Tetragonal MgPb2HgSe4 from first principles

MgPb2HgSe4 was modelled from MgCd2HgSe4 (I-42m) by replacing Cd by Pb.

PBEsol: plane-wave DFT (GPAW), gave the structure
G0W0@PBE: many-body GW (VASP), at the PBEsol geometry
PET-OMat-S: machine-learned potential, relaxed for itself
r2SCAN: meta-GGA DFT (VASP), relaxed for itself

Computing times, on virtual CPUs of a shared AMD EPYC server
Method | k-points | One run
PBEsol (GPAW) | 6×6×6 | 2.7 min on 4 CPUs
r2SCAN (VASP) | 6×6×6 | not given
B1WC (VASP) | 3×3×3 | not given
HSE06 (VASP) | 3×3×3 | not given
G0W0@PBE (VASP) | 3×3×3 | not given
evGW0@r2SCAN (VASP) | 2×2×2 | not given
PET-OMat-S | n/a | under 1 s on 1 CPU
One run is the wall time to compute the 8-atom cell from scratch, at fixed geometry with those k-points, plus any analysis of its bands, orbitals and charges, which differs between methods. Semilocal runs correct the energies, forces and stresses of HSE06 (VASP) for a coarse k-mesh, and a single run's time leaves them out.

A machine-learned potential finds that this structure, once disturbed, distorts and gains at least 57 meV per atom. The G0W0@PBE k-mesh misses a band edge, which was reached by a step of 0.55 eV along the PBEsol bands. Spin-orbit coupling is left out of the properties listed below, though the crystal holds Hg and Pb.

Tetragonal, I-42m (No. 121), with a = 6.311 Å, c = 13.184 Å
Mg 2a (0, 0, 0)
Se 8i (0.256, 0.256, 0.3929)
Pb 4d (0, 1/2, 1/4)
Hg 2b (0, 0, 1/2)

Mg has 4 Se at 2.59 Å; Hg has 4 Se at 2.69 Å; Pb has 4 Se at 2.92 Å.

Method | Band gap (eV) | Formation energy (eV/atom) | Volume per atom (Å³)
PBEsol | 0.46 | −0.450 | 32.82
G0W0@PBE | 1.25 | n/a | n/a
PET-OMat-S | n/a | −0.517 | 34.53
r2SCAN | 0.74 | n/a | 33.50

In PBEsol the gap is indirect; the valence edge is mainly Se p and Pb s. The self-consistent evGW0@r2SCAN in the program VASP gives a band gap of 1.42 eV.

At 0 K, PBEsol finds it unstable against strain.